Relaxed structures: MoMnNi2

In MoMnNi2, every Mo atom was replaced by V or Nb. Each began in the structure of MoMnNi2, and the atoms and the lattice relaxed within its symmetry.

MoMnNi2 (I4/mmm), spin-polarized, relaxed in PBEsol (our DFT code):
{"group": "I4/mmm", "cell": {"a": 3.53, "c": 7.491}, "sites": [["Mn", "2b", 0, 0, 0.5], ["Mo", "2a", 0, 0, 0], ["Ni", "4d", 0, 0.5, 0.25]]}

MoMnNi2 (I4/mmm), spin-polarized, relaxed in AM05 (VASP):
{"group": "I4/mmm", "cell": {"a": 3.52, "c": 7.481}, "sites": [["Mn", "2b", 0, 0, 0.5], ["Mo", "2a", 0, 0, 0], ["Ni", "4d", 0, 0.5, 0.25]]}

MoMnNi2 (I4/mmm), spin-polarized, relaxed in r2SCAN+rVV10 (our DFT code) (doubtful):
{"group": "I4/mmm", "cell": {"a": 3.601, "c": 7.433}, "sites": [["Mn", "2b", 0, 0, 0.5], ["Mo", "2a", 0, 0, 0], ["Ni", "4d", 0, 0.5, 0.25]]}

VMnNi2 (I4/mmm), spin-polarized, relaxed in PBEsol (our DFT code) (doubtful):
{"group": "I4/mmm", "cell": {"a": 3.473, "c": 7.317}, "sites": [["Mn", "2b", 0, 0, 0.5], ["Ni", "4d", 0, 0.5, 0.25], ["V", "2a", 0, 0, 0]]}

VMnNi2 (I4/mmm), spin-polarized, relaxed in r2SCAN+rVV10 (our DFT code) (doubtful):
{"group": "I4/mmm", "cell": {"a": 3.552, "c": 7.305}, "sites": [["Mn", "2b", 0, 0, 0.5], ["Ni", "4d", 0, 0.5, 0.25], ["V", "2a", 0, 0, 0]]}

NbMnNi2 (I4/mmm), spin-polarized, relaxed in AM05 (VASP):
{"group": "I4/mmm", "cell": {"a": 3.607, "c": 7.52}, "sites": [["Mn", "2b", 0, 0, 0.5], ["Nb", "2a", 0, 0, 0], ["Ni", "4d", 0, 0.5, 0.25]]}

NbMnNi2 (I4/mmm), spin-polarized, relaxed in r2SCAN+rVV10 (our DFT code):
{"group": "I4/mmm", "cell": {"a": 3.666, "c": 7.498}, "sites": [["Mn", "2b", 0, 0, 0.5], ["Nb", "2a", 0, 0, 0], ["Ni", "4d", 0, 0.5, 0.25]]}

NbMnNi2 (I4/mmm), held on the lattice of MoMnNi2, spin-polarized, relaxed in r2SCAN (our DFT code):
{"group": "I4/mmm", "cell": {"a": 3.618, "c": 7.446}, "sites": [["Mn", "2b", 0, 0, 0.5], ["Nb", "2a", 0, 0, 0], ["Ni", "4d", 0, 0.5, 0.25]]}

NbMnNi2 (I4/mmm), held on the lattice of MoMnNi2, spin-polarized, relaxed in PBEsol (our DFT code):
{"group": "I4/mmm", "cell": {"a": 3.53, "c": 7.491}, "sites": [["Mn", "2b", 0, 0, 0.5], ["Nb", "2a", 0, 0, 0], ["Ni", "4d", 0, 0.5, 0.25]]}

NbMnNi2 (I4/mmm), held on the lattice of MoMnNi2, spin-polarized, relaxed in r2SCAN+rVV10 (our DFT code):
{"group": "I4/mmm", "cell": {"a": 3.601, "c": 7.433}, "sites": [["Mn", "2b", 0, 0, 0.5], ["Nb", "2a", 0, 0, 0], ["Ni", "4d", 0, 0.5, 0.25]]}
